Relaxed structures: NbSi2C3

Hydrostatic pressure was applied to NbSi2C3. The atoms and the lattice relaxed at each pressure.

NbSi2C3 (P3m1), unstable to distortion according to a learned potential, relaxed in r2SCAN (VASP):
{"group": "P3m1", "cell": {"a": 3.157, "c": 16.099}, "sites": [["C", "1a", 0, 0, 0.3755], ["C", "1a", 0, 0, 0.8758], ["C", "1b", "1/3", "2/3", 0.0655], ["C", "1b", "1/3", "2/3", 0.6858], ["C", "1c", "2/3", "1/3", 0.2202], ["C", "1c", "2/3", "1/3", 0.5317], ["Nb", "1a", 0, 0, 0.0048], ["Nb", "1b", "1/3", "2/3", 0.8208], ["Si", "1a", 0, 0, 0.4942], ["Si", "1b", "1/3", "2/3", 0.1828], ["Si", "1c", "2/3", "1/3", 0.3385], ["Si", "1c", "2/3", "1/3", 0.6506]]}

NbSi2C3 (P3m1), unstable to distortion according to a learned potential, relaxed in PBEsol (Quantum ESPRESSO):
{"group": "P3m1", "cell": {"a": 3.147, "c": 16.064}, "sites": [["C", "1a", 0, 0, 0.3757], ["C", "1a", 0, 0, 0.8754], ["C", "1b", "1/3", "2/3", 0.0649], ["C", "1b", "1/3", "2/3", 0.6865], ["C", "1c", "2/3", "1/3", 0.2201], ["C", "1c", "2/3", "1/3", 0.532], ["Nb", "1a", 0, 0, 0.0041], ["Nb", "1b", "1/3", "2/3", 0.8207], ["Si", "1a", 0, 0, 0.4945], ["Si", "1b", "1/3", "2/3", 0.1826], ["Si", "1c", "2/3", "1/3", 0.3386], ["Si", "1c", "2/3", "1/3", 0.6511]]}

NbSi2C3 (P3m1), at 3 GPa, relaxed in r2SCAN (VASP):
{"group": "P3m1", "cell": {"a": 3.141, "c": 16.038}, "sites": [["C", "1a", 0, 0, 0.3756], ["C", "1a", 0, 0, 0.8761], ["C", "1b", "1/3", "2/3", 0.0659], ["C", "1b", "1/3", "2/3", 0.6854], ["C", "1c", "2/3", "1/3", 0.2204], ["C", "1c", "2/3", "1/3", 0.5316], ["Nb", "1a", 0, 0, 0.0048], ["Nb", "1b", "1/3", "2/3", 0.8203], ["Si", "1a", 0, 0, 0.4941], ["Si", "1b", "1/3", "2/3", 0.1831], ["Si", "1c", "2/3", "1/3", 0.3386], ["Si", "1c", "2/3", "1/3", 0.6503]]}

NbSi2C3 (P3m1), at 3 GPa, relaxed in PBEsol (Quantum ESPRESSO):
{"group": "P3m1", "cell": {"a": 3.131, "c": 16.005}, "sites": [["C", "1a", 0, 0, 0.3757], ["C", "1a", 0, 0, 0.8757], ["C", "1b", "1/3", "2/3", 0.0654], ["C", "1b", "1/3", "2/3", 0.6861], ["C", "1c", "2/3", "1/3", 0.2203], ["C", "1c", "2/3", "1/3", 0.5319], ["Nb", "1a", 0, 0, 0.0041], ["Nb", "1b", "1/3", "2/3", 0.8202], ["Si", "1a", 0, 0, 0.4944], ["Si", "1b", "1/3", "2/3", 0.1829], ["Si", "1c", "2/3", "1/3", 0.3387], ["Si", "1c", "2/3", "1/3", 0.6509]]}

NbSi2C3 (P3m1), at 6 GPa, relaxed in r2SCAN (VASP):
{"group": "P3m1", "cell": {"a": 3.126, "c": 15.98}, "sites": [["C", "1a", 0, 0, 0.3756], ["C", "1a", 0, 0, 0.8763], ["C", "1b", "1/3", "2/3", 0.0663], ["C", "1b", "1/3", "2/3", 0.6851], ["C", "1c", "2/3", "1/3", 0.2206], ["C", "1c", "2/3", "1/3", 0.5314], ["Nb", "1a", 0, 0, 0.0048], ["Nb", "1b", "1/3", "2/3", 0.8198], ["Si", "1a", 0, 0, 0.494], ["Si", "1b", "1/3", "2/3", 0.1833], ["Si", "1c", "2/3", "1/3", 0.3387], ["Si", "1c", "2/3", "1/3", 0.6501]]}

NbSi2C3 (P3m1), at 6 GPa, relaxed in PBEsol (Quantum ESPRESSO):
{"group": "P3m1", "cell": {"a": 3.115, "c": 15.949}, "sites": [["C", "1a", 0, 0, 0.3758], ["C", "1a", 0, 0, 0.8759], ["C", "1b", "1/3", "2/3", 0.0658], ["C", "1b", "1/3", "2/3", 0.6858], ["C", "1c", "2/3", "1/3", 0.2205], ["C", "1c", "2/3", "1/3", 0.5318], ["Nb", "1a", 0, 0, 0.0041], ["Nb", "1b", "1/3", "2/3", 0.8197], ["Si", "1a", 0, 0, 0.4943], ["Si", "1b", "1/3", "2/3", 0.1831], ["Si", "1c", "2/3", "1/3", 0.3388], ["Si", "1c", "2/3", "1/3", 0.6506]]}

NbSi2C3 (P3m1), at 9 GPa, relaxed in r2SCAN (VASP):
{"group": "P3m1", "cell": {"a": 3.112, "c": 15.925}, "sites": [["C", "1a", 0, 0, 0.3757], ["C", "1a", 0, 0, 0.8765], ["C", "1b", "1/3", "2/3", 0.0666], ["C", "1b", "1/3", "2/3", 0.6848], ["C", "1c", "2/3", "1/3", 0.2208], ["C", "1c", "2/3", "1/3", 0.5313], ["Nb", "1a", 0, 0, 0.0048], ["Nb", "1b", "1/3", "2/3", 0.8194], ["Si", "1a", 0, 0, 0.494], ["Si", "1b", "1/3", "2/3", 0.1835], ["Si", "1c", "2/3", "1/3", 0.3388], ["Si", "1c", "2/3", "1/3", 0.6499]]}

NbSi2C3 (P3m1), at 9 GPa, relaxed in PBEsol (Quantum ESPRESSO):
{"group": "P3m1", "cell": {"a": 3.101, "c": 15.895}, "sites": [["C", "1a", 0, 0, 0.3758], ["C", "1a", 0, 0, 0.8762], ["C", "1b", "1/3", "2/3", 0.0662], ["C", "1b", "1/3", "2/3", 0.6855], ["C", "1c", "2/3", "1/3", 0.2207], ["C", "1c", "2/3", "1/3", 0.5317], ["Nb", "1a", 0, 0, 0.0041], ["Nb", "1b", "1/3", "2/3", 0.8192], ["Si", "1a", 0, 0, 0.4943], ["Si", "1b", "1/3", "2/3", 0.1834], ["Si", "1c", "2/3", "1/3", 0.3389], ["Si", "1c", "2/3", "1/3", 0.6504]]}
